Relaxed structures: Si2CGe

One point defect at a time was put into Si2CGe: Si vacancy (site 1 of 6); Ge vacancy (site 2 of 3). The perfect cell has 36 atoms. Its lattice was held, and the atoms relaxed.

Si2CGe (Cm), relaxed in PBEsol (GPAW):
{"group": "Cm", "cell": {"a": 11.593, "b": 3.417, "c": 10.037, "beta": 115.26}, "sites": [["C", "2a", 0.1641, 0.5, 0.8114], ["C", "2a", 0.177, 0.5, 0.3601], ["C", "2a", 0.3296, 0, 0.6689], ["Ge", "2a", 0.0061, 0, 0.9998], ["Ge", "2a", 0.3259, 0, 0.1622], ["Ge", "2a", 0.4981, 0.5, 0.5099], ["Si", "2a", 0.0044, 0.5, 0.8348], ["Si", "2a", 0.0181, 0.5, 0.3691], ["Si", "2a", 0.1723, 0, 0.2554], ["Si", "2a", 0.1869, 0, 0.7238], ["Si", "2a", 0.302, 0.5, 0.9984], ["Si", "2a", 0.3154, 0.5, 0.5563]]}

A neutral Si vacancy (site 1 of 6) in Si2CGe (Cm), 36-atom cell, relaxed in PBEsol (GPAW) (doubtful: the result may have an error that comes from the set-up or the analysis):
35
Lattice="-5.7963 -5.126 0.0216 -5.7963 5.126 0.0216 4.2488 0 -9.0933" pbc="T T T"
Si 0.848 -1.265 -8.988
Si 0.848 1.265 -8.988
Si -2.275 -3.386 -7.532
Si -2.33 0 -7.547
Si -2.275 3.386 -7.532
C -4.302 0 -7.409
C -4.205 -3.4 -7.251
C -4.205 3.4 -7.251
Si -4.883 -1.672 -6.532
Si 0.926 0 -6.459
Si -4.883 1.672 -6.532
C -0.969 0 -6.063
C -6.763 -1.705 -6.036
C -6.763 1.705 -6.036
Si -1.286 -1.712 -5.03
Si -7.077 0 -4.987
Si -1.286 1.712 -5.03
Ge -3.608 -1.407 -4.542
Ge -9.387 0 -4.478
Ge -3.608 1.407 -4.542
Si -4.39 -3.276 -3.279
C -0.471 -1.744 -3.273
C -0.471 1.744 -3.273
Si -4.39 3.276 -3.279
C -6.475 0 -3.218
Ge -3.552 0 -2.352
Si -1.055 0 -2.399
Si -6.695 -1.655 -2.316
Si -6.695 1.655 -2.316
Ge -3.048 -3.167 -1.354
Ge -3.048 3.167 -1.354
Ge -0.163 0 -0.054
Ge -5.771 -1.669 -0.011
Si -9.335 0 -0.042
Ge -5.771 1.669 -0.011

A neutral Ge vacancy (site 2 of 3) in Si2CGe (Cm), 36-atom cell, relaxed in PBEsol (GPAW):
35
Lattice="-5.7963 -5.126 0.0216 -5.7963 5.126 0.0216 4.2488 0 -9.0933" pbc="T T T"
Si 0.755 -1.733 -9.004
Si 0.755 1.733 -9.004
Si -2.291 -3.441 -7.511
Si -2.3 0 -7.548
Si -2.291 3.441 -7.511
C -4.225 -3.44 -7.269
C -4.241 0 -7.32
C -4.225 3.44 -7.269
Si -4.897 -1.705 -6.511
Si -4.897 1.705 -6.511
Si 0.955 0 -6.337
C -1.014 0 -6.059
C -6.77 -1.732 -6.041
C -6.77 1.732 -6.041
Si -1.318 -1.706 -5.048
Si -7.327 0 -4.984
Si -1.318 1.706 -5.048
Ge -3.629 -1.878 -4.566
Ge -3.629 1.878 -4.566
Si -4.425 -3.921 -3.577
Si -4.425 3.921 -3.577
C -0.483 -1.656 -3.299
C -6.317 0 -3.251
Si -4.441 0 -3.349
C -0.483 1.656 -3.299
Si -6.673 -1.736 -2.324
Si -0.954 0 -2.321
Si -6.673 1.736 -2.324
Ge -3.124 -3.397 -1.577
Ge -3.124 3.397 -1.577
Ge -3.127 0 -1.419
Ge -5.851 -1.735 0.004
Si -9.22 0 0.03
Ge 0.001 0 -0.028
Ge -5.851 1.735 0.004
